Relaxed structures from a DFT study of interstitial N in GeSe (Pnma)

They can include metastable forms and reference structures, such as a clean host or a free molecule. Learned potentials proposed many of the starting structures, and made any amorphous part.

A periodic cell (Ge48NSe48, charge +1), relaxed in r2SCAN+rVV10:
97
Lattice="-10.9665 0 9.0978 10.9665 0 9.0978 0 11.3908 9.0978" pbc="T T T"
Se -1.631 0.927 2.25
Ge -1.248 2.854 3.878
Se 3.862 0.975 4.519
Ge 1.374 0.941 5.098
Ge 1.381 4.766 5.081
Ge -4.151 0.92 6.312
Se 1.58 2.866 6.793
Se 1.574 6.653 6.809
Se -1.642 0.991 6.858
Se -2.049 4.74 6.869
Ge 4.083 2.864 7.351
Ge -1.483 6.628 8.547
Ge -1.47 2.867 8.561
Se 3.84 1 9.093
Se 7.119 2.851 9.074
Se 3.877 4.751 9.062
Se -3.912 2.847 9.219
Se -3.926 6.649 9.204
Se -7.095 0.887 9.313
Ge -9.573 0.919 9.69
Ge 1.341 0.994 9.718
Ge 1.395 4.754 9.678
Ge 1.339 8.503 9.734
Ge 6.817 0.937 10.752
Ge 6.843 4.757 10.755
Ge -4.159 0.93 10.885
Ge -4.134 4.748 10.937
Ge -4.165 8.567 10.874
Se -1.638 0.965 11.439
Se -9.374 2.87 11.378
Se 1.68 2.892 11.412
Se -1.615 4.758 11.438
Se 1.691 6.598 11.43
Se -1.643 8.53 11.418
Se 1.562 10.401 11.429
Ge 4.083 10.525 11.84
Ge 4.205 2.724 11.887
Ge -6.872 2.875 11.931
Ge -6.876 6.685 11.945
Ge 4.228 6.822 11.892
Ge -1.359 2.856 13.14
Ge -1.358 6.658 13.138
Ge -1.343 10.45 13.103
Se 7.107 2.736 13.486
Se 7.051 6.732 13.513
Se 3.801 4.759 13.576
Se 3.883 8.59 13.639
Se 3.896 0.948 13.654
Se -3.853 2.856 13.713
Se -7.102 4.775 13.65
Se -3.853 6.653 13.714
Se -7.106 8.572 13.654
Se -3.856 10.451 13.697
Ge 1.399 8.527 14.22
Ge 1.401 0.997 14.261
Ge 1.188 4.76 14.411
Ge 6.736 4.723 14.767
N 4.849 4.676 15.156
Ge -4.111 0.96 15.422
Ge -4.086 4.756 15.409
Ge -4.108 8.556 15.417
Ge 6.795 8.596 15.425
Se 9.31 8.512 15.948
Se 1.642 10.448 15.916
Se -1.589 0.944 15.96
Se 1.788 2.884 15.968
Se -1.558 4.754 15.971
Se 1.725 6.655 15.971
Se -1.589 8.576 15.953
Ge 4.345 3.033 16.42
Ge 4.264 6.638 16.534
Ge -6.887 6.659 16.468
Ge 4.127 10.43 16.572
Ge -6.818 10.511 16.647
Ge 9.643 10.423 17.646
Ge -1.321 2.831 17.676
Ge -1.309 6.686 17.662
Ge -1.321 10.474 17.652
Se -3.839 6.665 18.174
Se -7.126 8.509 18.226
Se 7.114 10.408 18.197
Se -3.849 10.485 18.205
Se 3.919 4.788 18.283
Se 3.838 8.623 18.329
Ge 1.397 4.772 18.744
Ge 1.348 8.601 18.805
Ge -4.155 8.569 19.858
Se -1.602 4.765 20.41
Se 1.584 6.669 20.488
Se -1.645 8.579 20.485
Se 1.587 10.5 20.521
Ge 4.109 10.427 21.01
Ge -1.295 6.652 22.111
Ge -1.357 10.448 22.235
Se -3.87 10.453 22.811
Ge 1.37 8.598 23.335
Se 1.651 10.48 25.059

A periodic cell (Ge24NSe24, charge +1), relaxed in r2SCAN+rVV10:
49
Lattice="0 -3.7969 -9.0978 0 -11.3908 0 -10.9665 0 -4.5489" pbc="T T T"
Se -9.457 -8.752 -11.76
Se -9.424 -4.819 -11.426
Se -9.271 -12.391 -11.343
Ge -6.901 -8.598 -10.954
Ge -6.911 -4.722 -10.93
Ge -6.374 -12.298 -10.483
Ge -1.398 -8.514 -9.627
Ge -1.377 -4.727 -9.599
Se -7.187 -6.677 -9.301
Se -4.059 -12.324 -9.05
Se -7.234 -10.294 -9.065
Se -3.882 -8.565 -9.106
Se -3.879 -4.739 -9.137
Se -7.164 -2.915 -9.098
Ge -9.674 -6.493 -8.855
Ge -9.686 -2.827 -8.652
Ge -9.761 -10.461 -8.554
Ge -4.229 -6.647 -7.476
Ge -4.301 -10.438 -7.385
Ge -4.308 -2.891 -7.425
Se -9.423 -4.761 -6.993
Se -9.374 -12.329 -6.929
Se -9.075 -8.328 -6.945
Se -1.816 -10.44 -6.828
Se -1.773 -6.637 -6.798
Se -1.807 -2.825 -6.817
Ge -6.905 -4.596 -6.492
Ge -6.883 -12.263 -6.324
Ge -6.471 -8.563 -6.272
N -10.008 -8.151 -5.325
Ge -1.413 -12.323 -5.154
Ge -1.429 -8.548 -5.151
Ge -1.422 -4.707 -5.152
Se -6.959 -6.591 -4.713
Se -7.25 -2.817 -4.708
Se -7.235 -10.372 -4.65
Se -3.835 -12.344 -4.461
Se -3.848 -8.565 -4.464
Se -3.854 -4.785 -4.472
Ge -9.725 -10.271 -4.103
Ge -9.727 -2.825 -4.133
Ge -9.162 -7.03 -4.007
Ge -4.062 -10.467 -2.757
Ge -4.107 -6.669 -2.774
Ge -4.181 -2.884 -2.804
Se -1.565 -10.397 -2.188
Se -1.635 -6.629 -2.243
Se -1.71 -2.823 -2.209
Ge -1.198 -8.443 -0.535

A periodic cell (Ge48NSe48, charge +1), relaxed in r2SCAN+rVV10:
97
Lattice="-10.9665 0 9.0978 10.9665 0 9.0978 0 11.3908 9.0978" pbc="T T T"
Se -1.604 0.943 2.275
Ge -1.301 2.837 3.969
Se 3.859 0.916 4.553
Ge 1.351 0.912 5.07
Ge 1.351 4.729 5.091
Ge -4.089 0.928 6.303
Se 1.619 2.815 6.779
Se 1.657 6.639 6.798
Se -1.593 0.946 6.862
Se -1.559 4.752 6.866
Ge 4.11 2.795 7.369
Ge -1.328 2.855 8.566
Ge -1.351 6.684 8.558
Se 3.861 4.744 9.034
Se -7.049 0.923 9.118
Se 3.725 0.93 9.107
Se 7.097 2.843 9.1
Se -3.86 6.647 9.109
Se -3.815 2.841 9.158
Ge 1.36 4.899 9.521
Ge 1.369 8.586 9.621
Ge 1.171 0.82 9.731
Ge -9.566 0.966 9.662
Ge 6.867 0.936 10.791
Ge 6.885 4.742 10.81
Ge -4.094 4.755 10.85
Ge -4.141 8.55 10.795
Ge -3.957 0.985 10.911
Se 1.86 3.034 11.294
Se 1.653 6.662 11.325
Se 1.644 10.452 11.345
Se -9.276 2.837 11.36
Se -1.601 4.798 11.358
Se -1.637 8.569 11.372
Se -1.436 1.024 11.472
Ge 4.168 6.72 11.793
Ge 4.457 2.734 11.889
Ge -6.816 6.626 11.928
Ge 4.163 10.467 11.902
Ge -6.716 2.849 12.016
N 0.906 3.403 12.856
Ge -1.156 3.016 13.147
Ge -1.381 6.684 13.079
Ge -1.349 10.448 13.081
Se 4.094 4.682 13.51
Se 3.871 0.913 13.561
Se -7.091 8.533 13.618
Se 3.887 8.527 13.57
Se 7.172 2.828 13.713
Se -4.011 2.876 13.66
Se -7.117 4.761 13.66
Se 7.143 6.626 13.676
Se -3.869 6.661 13.668
Se -3.843 10.446 13.677
Ge 1.363 8.517 14.03
Ge 1.344 0.886 14.194
Ge 1.832 4.372 14.192
Ge -4.167 0.996 15.324
Ge 6.869 8.562 15.341
Ge -4.191 4.729 15.353
Ge 6.928 4.746 15.413
Ge -4.104 8.546 15.38
Se 1.544 6.416 15.584
Se 1.611 10.351 15.841
Se -1.625 0.981 15.893
Se -1.665 4.748 15.93
Se 9.355 8.566 15.932
Se 1.69 2.744 15.962
Se -1.592 8.54 15.958
Ge 4.114 6.556 16.374
Ge -6.792 6.655 16.443
Ge 4.254 2.797 16.542
Ge -6.786 10.43 16.492
Ge 4.108 10.422 16.477
Ge -1.372 2.859 17.61
Ge -1.358 6.618 17.642
Ge -1.298 10.438 17.641
Ge 9.596 10.491 17.61
Se 3.877 4.741 18.147
Se 3.808 8.44 18.078
Se -3.844 6.657 18.242
Se -7.075 8.534 18.186
Se 7.087 10.445 18.181
Se -3.77 10.465 18.296
Ge 1.322 8.432 18.73
Ge 1.359 4.701 18.765
Ge -4.067 8.55 19.965
Se 1.637 10.329 20.434
Se -1.589 4.737 20.478
Se 1.639 6.593 20.462
Se -1.576 8.539 20.514
Ge 4.173 10.386 20.979
Ge -1.318 6.632 22.202
Ge -1.308 10.453 22.24
Se -3.829 10.458 22.73
Ge 1.371 8.539 23.311
Se 1.673 10.412 25.022

A periodic cell (Ge24NSe24, charge +1), relaxed in r2SCAN+rVV10:
49
Lattice="0 -3.7969 -9.0978 0 -11.3908 0 -10.9665 0 -4.5489" pbc="T T T"
Ge -9.661 -6.56 -13.059
Ge -10.206 -14.266 -12.937
Se -9.666 -12.231 -11.429
Se -9.242 -8.478 -11.444
Se -9.278 -4.649 -11.379
Ge -6.728 -4.268 -11.036
Ge -6.721 -8.406 -10.876
Ge -7.43 -12.594 -10.787
Se -7.025 -10.589 -9.451
Se -3.666 -12.423 -9.091
Se -3.697 -8.605 -9.064
Se -6.971 -6.673 -9.06
Se -3.662 -4.826 -9.06
Se -7.165 -2.782 -9.001
Ge -9.457 -6.646 -8.691
Ge -9.587 -10.454 -8.628
Ge -9.741 -2.839 -8.381
Ge -4.095 -10.526 -7.422
Ge -4.054 -6.717 -7.393
Ge -4.07 -2.927 -7.436
Se -9.274 -8.547 -6.981
Se -9.28 -4.777 -6.874
Se -9.24 -12.224 -6.81
Se -1.683 -10.496 -6.691
Se -1.621 -6.714 -6.676
Se -1.661 -2.911 -6.661
Ge -6.782 -8.31 -6.489
Ge -6.79 -4.647 -6.253
Ge -6.78 -12.212 -6.102
Ge -1.429 -12.363 -4.975
Ge -1.408 -8.617 -4.984
Ge -1.341 -4.839 -4.969
Se -7.572 -10.123 -4.575
Se -7.097 -6.597 -4.613
Se -3.811 -4.811 -4.48
Se -7.169 -2.772 -4.543
Se -3.884 -12.387 -4.422
Se -3.869 -8.646 -4.42
Ge -9.605 -6.485 -4.104
N -6.656 -9.983 -2.956
Ge -4.118 -6.698 -2.769
Ge -4.091 -2.944 -2.764
Ge -4.021 -10.492 -2.66
Se -1.461 -10.49 -2.257
Se -1.598 -6.68 -2.275
Se -1.552 -2.902 -2.228
Ge -1.205 -8.568 -0.6
Ge -1.231 -4.809 -0.561
Ge -1.196 -0.988 -0.566

A periodic cell (Ge48NSe48, charge +1), relaxed in r2SCAN+rVV10:
97
Lattice="-10.9665 0 9.0978 10.9665 0 9.0978 0 11.3908 9.0978" pbc="T T T"
Se -1.605 0.968 2.314
Ge -1.362 2.87 4.031
Se 3.879 1.001 4.495
Ge 1.379 1.01 5.086
Ge 1.384 4.808 5.107
Ge -3.951 0.988 6.389
Se -1.423 0.959 6.841
Se 1.671 2.897 6.794
Se -1.572 4.781 6.835
Se 1.658 6.709 6.802
Ge 4.165 2.893 7.363
Ge -1.297 2.87 8.542
Ge -1.341 6.678 8.547
Se 3.897 0.957 9.043
Se -3.821 2.849 9.048
Se -7.148 0.975 9.12
Se 3.876 4.766 9.075
Se -3.861 6.665 9.094
Se 7.067 2.869 9.15
Ge 1.415 0.957 9.607
Ge 1.369 4.776 9.605
Ge 1.433 8.555 9.627
Ge -9.731 0.949 9.722
Ge -4.093 0.966 10.766
Ge -4.116 4.737 10.758
Ge -4.132 8.549 10.811
Ge 6.861 0.96 10.853
Ge 6.859 4.776 10.858
Se -9.328 2.9 11.32
Se 1.658 2.87 11.292
Se -1.6 0.969 11.356
Se -1.627 4.77 11.364
Se 1.593 6.639 11.367
Se -1.645 8.559 11.408
Se 1.593 10.463 11.373
Ge 4.11 6.732 11.815
Ge -6.804 2.895 11.906
Ge 4.162 3.009 11.864
Ge -6.745 6.631 11.915
Ge 4.113 10.495 11.872
Ge -1.398 2.874 13.055
Ge -1.38 6.652 13.093
Ge -1.396 10.449 13.121
Se 3.417 1.171 13.57
Se -3.883 2.861 13.633
Se -7.075 4.776 13.627
Se 3.853 4.797 13.62
Se -7.08 8.536 13.606
Se 3.869 8.601 13.555
Se 7.112 2.848 13.713
Se -3.871 6.655 13.668
Se 7.14 6.664 13.656
Se -3.893 10.49 13.715
Ge 1.338 4.885 14.026
Ge 1.355 8.635 14.12
Ge 0.749 0.884 14.296
N 4.299 1.366 15.197
Ge -4.183 0.955 15.308
Ge -4.173 4.754 15.36
Ge 6.901 4.784 15.388
Ge -4.142 8.55 15.395
Ge 6.87 8.561 15.35
Se 1.276 2.904 15.822
Se 1.602 6.704 15.801
Se -1.672 4.758 15.946
Se -1.62 8.543 15.931
Se 9.368 8.577 15.934
Se 1.669 10.479 15.858
Se -1.679 0.959 16.002
Ge 4.119 6.709 16.245
Ge -6.754 10.886 16.175
Ge 4.171 10.463 16.418
Ge 3.533 2.574 16.45
Ge -6.8 6.759 16.559
Ge -1.366 6.651 17.637
Ge -1.313 10.434 17.642
Ge -1.426 2.898 17.698
Ge 9.608 10.428 17.682
Se 3.945 4.611 17.798
Se 3.898 8.516 18.087
Se -3.856 6.653 18.227
Se -3.83 10.456 18.177
Se 7.116 10.456 18.228
Se -7.079 8.576 18.254
Ge 1.387 4.734 18.659
Ge 1.413 8.56 18.717
Ge -4.109 8.573 19.896
Se 1.731 6.611 20.344
Se 1.728 10.463 20.444
Se -1.598 4.756 20.499
Se -1.586 8.547 20.458
Ge 4.221 10.422 21.074
Ge -1.381 10.446 22.143
Ge -1.333 6.664 22.19
Se -3.867 10.456 22.72
Ge 1.367 8.564 23.269
Se 1.645 10.493 24.951

A periodic cell (Ge24NSe24, atomic moments summing to 0.7 μB), relaxed in r2SCAN+rVV10:
49
Lattice="0 -3.7969 -9.0978 0 -11.3908 0 -10.9665 0 -4.5489" pbc="T T T"
Ge -9.702 -6.664 -12.939
Se -9.304 -12.354 -11.452
Se -9.301 -8.565 -11.371
Se -9.365 -4.766 -11.263
Ge -6.816 -8.498 -10.891
Ge -6.759 -12.316 -10.81
Ge -6.826 -4.693 -10.841
Ge -1.256 -8.584 -9.582
Ge -1.292 -4.782 -9.56
Se -7.127 -10.399 -9.152
Se -6.996 -6.614 -9.151
Se -3.938 -12.366 -9.076
Se -3.77 -8.615 -9.075
Ge -9.514 -6.474 -9.073
Se -3.804 -4.779 -9.101
Se -7.144 -2.821 -9.14
Ge -9.606 -10.519 -8.634
Ge -9.637 -2.843 -8.626
Ge -4.253 -10.52 -7.414
Ge -4.158 -6.694 -7.44
Ge -4.244 -2.87 -7.439
Se -8.977 -8.495 -7.059
Se -9.316 -4.787 -7.049
Se -9.291 -12.333 -6.906
Se -1.746 -2.862 -6.775
Se -1.771 -10.475 -6.743
Se -1.715 -6.679 -6.719
Ge -6.813 -12.345 -6.285
Ge -6.87 -4.68 -6.325
Ge -6.442 -8.535 -6.222
N -9.946 -8.582 -5.481
Ge -1.37 -12.37 -5.1
Ge -1.39 -8.6 -5.063
Ge -1.382 -4.724 -5.101
Se -7.157 -6.648 -4.663
Se -7.114 -10.401 -4.635
Se -7.249 -2.822 -4.6
Se -3.799 -12.402 -4.419
Se -3.825 -8.593 -4.414
Se -3.796 -4.827 -4.421
Ge -9.592 -10.239 -4.273
Ge -9.589 -6.955 -4.253
Ge -4.054 -10.516 -2.714
Ge -4.028 -6.712 -2.696
Ge -4.101 -2.937 -2.742
Se -1.547 -10.493 -2.195
Se -1.524 -6.673 -2.218
Se -1.611 -2.885 -2.161
Ge -1.194 -8.565 -0.56

A periodic cell (Ge48NSe48, atomic moments summing to 0.7 μB), relaxed in r2SCAN+rVV10:
97
Lattice="-10.9665 0 9.0978 10.9665 0 9.0978 0 11.3908 9.0978" pbc="T T T"
Se -1.622 0.943 2.343
Ge -1.36 2.84 4.03
Se 3.848 0.938 4.519
Ge 1.356 0.936 5.09
Ge 1.351 4.759 5.097
Ge -4.133 0.915 6.344
Se 1.616 2.844 6.776
Se 1.648 6.614 6.838
Se -1.62 0.934 6.869
Se -1.627 4.747 6.871
Ge 4.112 2.836 7.339
Ge -1.358 2.842 8.572
Ge -1.346 6.657 8.566
Se -7.086 0.976 9.072
Se 3.836 0.966 9.068
Se -3.859 2.84 9.135
Se 7.118 2.838 9.142
Se 3.847 4.712 9.067
Se -3.838 6.638 9.172
Ge 1.407 8.618 9.511
Ge 1.311 0.794 9.58
Ge -9.587 0.962 9.612
Ge 1.325 4.874 9.578
Ge 6.861 0.946 10.845
Ge 6.856 4.736 10.842
Ge -4.089 0.95 10.852
Ge -4.099 4.724 10.856
Ge -4.113 8.542 10.878
Se 1.905 2.832 11.187
Se -9.347 2.852 11.346
Se 1.618 6.663 11.306
Se 1.615 10.447 11.297
Se -1.536 0.92 11.364
Se -1.545 4.76 11.373
Se -1.613 8.539 11.445
Ge -6.854 2.853 11.924
Ge 4.1 6.638 11.897
Ge -6.871 6.679 11.938
Ge 4.097 10.417 11.915
Ge 4.485 2.846 12.08
N 0.951 2.848 12.777
Ge -1.213 2.834 12.935
Ge -1.366 10.435 13.149
Ge -1.341 6.651 13.16
Se 3.792 0.982 13.632
Se 3.803 4.729 13.612
Se -7.122 4.759 13.627
Se 3.824 8.519 13.618
Se -7.149 8.572 13.647
Se -3.896 2.842 13.718
Se 7.088 2.841 13.744
Se -3.871 6.619 13.679
Se 7.086 6.634 13.696
Se -3.884 10.436 13.704
Ge 1.253 1.172 13.987
Ge 1.266 4.546 13.96
Ge 1.325 8.474 14.322
Ge -4.159 0.954 15.376
Ge -4.159 4.722 15.384
Ge 6.829 4.768 15.439
Ge -4.156 8.515 15.385
Ge 6.811 8.554 15.37
Se -1.657 0.949 15.946
Se 1.544 2.867 15.914
Se -1.656 4.727 15.935
Se -1.636 8.518 15.945
Se 1.639 10.464 15.927
Se 9.326 8.546 15.958
Se 1.611 6.703 16.059
Se -9.355 10.387 16.079
Ge 4.047 2.863 16.43
Ge -6.798 6.633 16.493
Ge 4.075 6.673 16.489
Ge -6.881 10.428 16.488
Ge 4.155 10.44 16.489
Ge -1.336 2.84 17.637
Ge -1.323 6.61 17.637
Ge -1.334 10.41 17.648
Ge 9.631 10.457 17.65
Se 3.883 4.743 18.179
Se -7.036 8.513 18.219
Se 3.921 8.576 18.228
Se -3.839 6.63 18.256
Se -3.833 10.432 18.26
Se 7.121 10.436 18.259
Ge 1.402 8.475 18.643
Ge 1.382 4.751 18.725
Ge -4.107 8.528 19.97
Se 1.613 6.647 20.425
Se 1.618 10.412 20.419
Se -1.623 4.732 20.537
Se -1.605 8.528 20.534
Ge 4.102 10.456 21.026
Ge -1.36 6.637 22.241
Ge -1.325 10.414 22.253
Se -3.859 10.449 22.766
Ge 1.32 8.605 23.445

A periodic cell (Ge48NSe48, atomic moments summing to 0.7 μB), relaxed in r2SCAN+rVV10:
97
Lattice="-10.9665 0 9.0978 10.9665 0 9.0978 0 11.3908 9.0978" pbc="T T T"
Se -1.634 0.948 2.341
Ge -1.353 2.835 4.054
Se 3.894 0.987 4.547
Ge 1.359 4.559 4.887
Ge 1.399 0.934 5.02
Ge -4.12 0.922 6.31
Se 1.041 6.642 6.392
Se 1.649 2.881 6.758
Se -1.617 0.939 6.886
Se -1.75 4.705 6.887
Ge 4.174 2.835 7.366
N 2.082 6.652 7.962
Ge -1.41 6.644 8.511
Ge -1.365 2.832 8.599
Se 3.842 0.932 9.027
Se -7.128 0.973 9.01
Se -3.867 2.828 9.175
Se 7.155 2.837 9.17
Se 4.036 4.629 9.2
Ge 1.512 5.03 9.222
Se -3.873 6.636 9.179
Ge 1.515 8.259 9.187
Ge -9.63 0.893 9.684
Ge 1.336 1.01 9.693
Ge -4.141 0.93 10.867
Ge 6.819 0.953 10.87
Ge -4.115 4.727 10.878
Ge 6.844 4.734 10.867
Ge -4.12 8.544 10.878
Se 1.607 6.662 11.205
Se -9.301 2.865 11.306
Se -1.634 0.935 11.445
Se 1.599 2.821 11.371
Se -1.61 4.738 11.396
Se -1.61 8.53 11.394
Se 1.588 10.47 11.358
Ge 4.067 6.66 11.803
Ge 4.046 2.822 11.852
Ge -6.795 2.855 11.93
Ge -6.829 6.643 11.889
Ge 4.033 10.492 11.851
Ge -1.312 2.85 13.107
Ge -1.328 6.633 13.095
Ge -1.302 10.418 13.095
Se 3.844 4.762 13.53
Se 3.842 8.549 13.532
Se 3.906 0.92 13.643
Se -7.108 4.77 13.616
Se -7.106 8.51 13.622
Se -3.829 2.849 13.709
Se 7.101 2.823 13.705
Se -3.832 6.638 13.72
Se 7.078 6.636 13.71
Se -3.821 10.424 13.71
Ge 1.41 0.982 14.096
Ge 1.361 4.756 14.117
Ge 1.36 8.55 14.122
Ge -4.121 0.962 15.411
Ge -4.109 4.737 15.42
Ge 6.741 4.714 15.387
Ge -4.112 8.539 15.418
Ge 6.722 8.563 15.382
Se 1.631 2.864 15.817
Se 1.624 6.652 15.833
Se 1.629 10.435 15.831
Se -1.618 0.937 15.984
Se -1.606 4.736 15.992
Se -1.61 8.539 15.988
Se 9.201 8.578 15.976
Ge 4.118 2.862 16.421
Ge 4.114 6.651 16.423
Ge 4.119 10.439 16.427
Ge -6.797 10.462 16.448
Ge -6.941 6.651 16.683
Ge -1.31 2.826 17.678
Ge -1.331 6.639 17.682
Ge -1.308 10.442 17.683
Ge 9.599 10.436 17.695
Se 3.854 4.756 18.125
Se 3.857 8.544 18.131
Se -3.824 6.636 18.269
Se -6.931 8.675 18.291
Se -3.807 10.435 18.267
Se 7.098 10.448 18.278
Ge 1.363 4.75 18.717
Ge 1.363 8.559 18.728
Ge -4.125 8.537 19.964
Se 1.64 6.649 20.42
Se 1.669 10.439 20.42
Se -1.611 4.74 20.558
Se -1.615 8.524 20.56
Ge 4.177 10.433 21.036
Ge -1.4 6.633 22.258
Ge -1.366 10.432 22.257
Se -3.878 10.459 22.796
Ge 1.36 8.719 23.073
Se 1.65 10.414 24.931

A periodic cell (Ge24NSe24, atomic moments summing to 0.7 μB), relaxed in r2SCAN+rVV10:
49
Lattice="0 -3.7969 -9.0978 0 -11.3908 0 -10.9665 0 -4.5489" pbc="T T T"
Ge -9.763 -6.591 -13.021
N -9.675 -12.107 -12.538
Se -9.323 -8.648 -11.48
Se -9.393 -4.607 -11.522
Se -9.057 -12.431 -10.868
Ge -6.853 -8.437 -10.872
Ge -6.956 -4.659 -10.932
Ge -6.438 -12.224 -10.619
Se -7.244 -6.557 -9.203
Se -7.067 -2.836 -9.112
Se -3.847 -12.43 -9.021
Se -6.945 -10.286 -9.043
Se -3.746 -8.622 -9.041
Se -3.78 -4.834 -9.049
Ge -9.423 -10.444 -8.747
Ge -9.693 -6.59 -8.568
Ge -9.608 -2.874 -8.638
Ge -4.097 -6.74 -7.377
Ge -4.091 -10.499 -7.337
Ge -4.139 -2.982 -7.333
Se -9.338 -12.293 -6.999
Se -9.213 -8.508 -6.946
Se -1.622 -10.512 -6.751
Se -9.376 -4.742 -6.838
Se -1.637 -2.891 -6.797
Se -1.62 -6.71 -6.745
Ge -6.906 -12.261 -6.258
Ge -6.694 -8.482 -6.285
Ge -6.861 -4.654 -6.248
Ge -1.416 -12.408 -5.069
Ge -1.271 -4.782 -5.106
Ge -1.333 -8.614 -5.046
Se -3.906 -12.425 -4.556
Se -7.288 -10.331 -4.622
Se -3.846 -8.628 -4.568
Se -7.058 -6.601 -4.583
Se -3.799 -4.824 -4.564
Se -7.292 -2.771 -4.596
Ge -9.89 -10 -4.404
Ge -9.577 -6.596 -4.35
Ge -4.271 -10.528 -2.888
Ge -4.196 -6.72 -2.905
Ge -4.204 -2.956 -2.866
Se -1.779 -10.532 -2.301
Se -1.716 -6.707 -2.26
Se -1.714 -2.911 -2.257
Ge -1.435 -8.644 -0.659
Ge -1.287 -4.798 -0.579
Ge -1.331 -1.018 -0.602

A periodic cell (Ge24NSe24, charge +1), relaxed in HSE06:
49
Lattice="0 -3.7969 -9.0978 0 -11.3908 0 -10.9665 0 -4.5489" pbc="T T T"
Ge -9.661 -10.313 -13.089
Ge -9.634 -14.051 -12.494
Se -9.262 -8.435 -11.418
Se -9.299 -4.706 -11.293
Se -9.151 -12.097 -11.214
Ge -6.775 -8.419 -10.775
Ge -6.639 -12.202 -10.668
Ge -6.718 -4.602 -10.725
Se -7.104 -10.298 -9.06
Se -3.703 -8.707 -9.102
Se -7.153 -6.532 -9.093
Se -3.8 -4.895 -9.056
Se -3.609 -12.522 -9.021
Se -7.069 -2.73 -9.022
Ge -9.636 -10.317 -8.629
Ge -9.655 -6.531 -8.62
Ge -9.607 -2.763 -8.639
N -0.488 -13.828 -8.295
Ge -4.024 -10.602 -7.388
Ge -4.052 -6.832 -7.386
Ge -4.025 -2.994 -7.403
Se -9.428 -12.253 -6.973
Se -9.375 -8.41 -6.952
Se -9.351 -4.634 -6.928
Se -1.571 -10.554 -6.772
Se -1.5 -2.972 -6.778
Se -1.639 -6.758 -6.632
Ge -7.028 -12.175 -6.311
Ge -6.953 -8.357 -6.31
Ge -6.881 -4.599 -6.308
Ge -1.293 -12.378 -5.043
Ge -1.397 -8.689 -5.03
Se -7.584 -10.278 -4.674
Ge -1.483 -5.049 -4.73
Se -3.795 -12.435 -4.647
Se -3.9 -8.672 -4.58
Se -7.206 -6.5 -4.614
Se -4.05 -4.816 -4.647
Se -7.235 -2.693 -4.65
Ge -9.684 -2.783 -4.018
Ge -4.193 -6.718 -2.962
Ge -4.257 -2.915 -2.959
Ge -4.09 -10.572 -2.891
Se -1.635 -6.619 -2.596
Se -1.785 -2.922 -2.362
Se -1.65 -10.568 -2.309
Ge -1.301 -4.839 -0.788
Ge -1.357 -1.071 -0.654
Ge -1.141 -8.71 -0.515

A periodic cell (Ge24NSe24, net moment 1 μB), relaxed in HSE06:
49
Lattice="0 -3.7969 -9.0978 0 -11.3908 0 -10.9665 0 -4.5489" pbc="T T T"
Ge -9.639 -6.602 -13.034
Ge -9.939 -14.193 -12.941
Se -9.187 -12.287 -11.48
Se -9.17 -8.476 -11.367
Se -9.245 -4.657 -11.401
Ge -6.712 -12.508 -11.077
Ge -6.747 -4.457 -11.043
Ge -6.726 -8.455 -10.568
Se -7.075 -2.741 -9.152
Se -3.654 -12.391 -9.066
Se -3.68 -8.588 -9.05
Se -3.638 -4.775 -9.081
Se -7.146 -10.343 -9.01
Se -7.057 -6.566 -8.887
Ge -9.554 -2.732 -8.66
Ge -9.607 -10.342 -8.595
Ge -9.577 -6.563 -8.586
Ge -4.051 -10.512 -7.393
Ge -4.041 -6.665 -7.42
Ge -4.056 -2.906 -7.428
Se -9.289 -12.258 -6.91
Se -9.442 -8.45 -6.871
Se -9.342 -4.605 -6.943
Se -1.617 -10.467 -6.678
Ge -6.917 -8.254 -6.732
Se -1.626 -6.67 -6.657
Se -1.627 -2.846 -6.626
Ge -6.849 -12.313 -6.314
Ge -6.877 -4.596 -6.327
Ge -1.395 -8.577 -4.967
Ge -1.431 -12.311 -4.943
Ge -1.364 -4.774 -4.947
Se -7.423 -10.323 -4.773
Se -7.181 -6.541 -4.767
Se -3.927 -8.541 -4.563
Se -7.204 -2.744 -4.591
Se -3.96 -12.381 -4.536
Se -3.851 -4.764 -4.469
Ge -9.58 -6.54 -4.006
N -6.464 -10.41 -3.206
Ge -4.348 -10.439 -3.002
Ge -4.196 -6.679 -2.805
Ge -4.173 -2.888 -2.765
Se -1.595 -10.431 -2.257
Se -1.671 -6.656 -2.279
Se -1.648 -2.84 -2.279
Ge -1.213 -8.553 -0.632
Ge -1.237 -4.745 -0.633
Ge -1.2 -0.922 -0.645

A periodic cell (Ge24NSe24, charge -1), relaxed in HSE06:
49
Lattice="0 -3.7969 -9.0978 0 -11.3908 0 -10.9665 0 -4.5489" pbc="T T T"
Ge -9.637 -10.431 -13.027
Se -9.195 -12.37 -11.453
Se -9.221 -8.487 -11.45
Se -9.268 -4.751 -11.493
Ge -6.745 -12.315 -10.813
Ge -6.752 -8.484 -10.842
Ge -6.802 -4.703 -10.838
Se -7.162 -10.401 -9.168
Ge -1.592 -8.792 -9.208
Se -4.098 -8.49 -9.166
Se -7.164 -6.603 -9.167
Se -4.003 -12.509 -9.094
Ge -1.544 -11.996 -9.113
Se -7.193 -2.839 -9.147
Se -3.796 -4.818 -9.041
Ge -9.623 -10.42 -8.63
Ge -9.648 -6.624 -8.618
Ge -9.668 -2.867 -8.627
N -2.068 -10.391 -7.914
Ge -4.014 -10.459 -7.528
Ge -4.24 -6.684 -7.374
Ge -4.135 -2.955 -7.32
Se -9.338 -12.326 -6.968
Se -9.351 -8.536 -6.953
Se -9.338 -4.735 -6.923
Se -1.752 -6.753 -6.759
Se -1.699 -2.838 -6.62
Ge -6.851 -12.297 -6.374
Ge -6.876 -4.708 -6.357
Se -1.085 -10.491 -6.322
Ge -6.889 -8.507 -6.35
Ge -1.409 -4.799 -5.087
Ge -1.359 -8.414 -4.87
Se -7.196 -10.421 -4.684
Se -7.232 -6.617 -4.671
Se -7.175 -2.804 -4.689
Se -3.959 -12.375 -4.586
Ge -1.473 -12.526 -4.52
Se -3.815 -8.605 -4.481
Se -3.857 -4.856 -4.483
Ge -9.656 -10.44 -4.05
Ge -9.631 -2.837 -4.08
Ge -4.171 -2.894 -2.888
Ge -4.138 -10.53 -2.802
Ge -4.154 -6.738 -2.769
Se -1.722 -10.515 -2.298
Se -1.702 -2.93 -2.336
Se -1.749 -6.668 -2.038
Ge -1.367 -1.014 -0.71
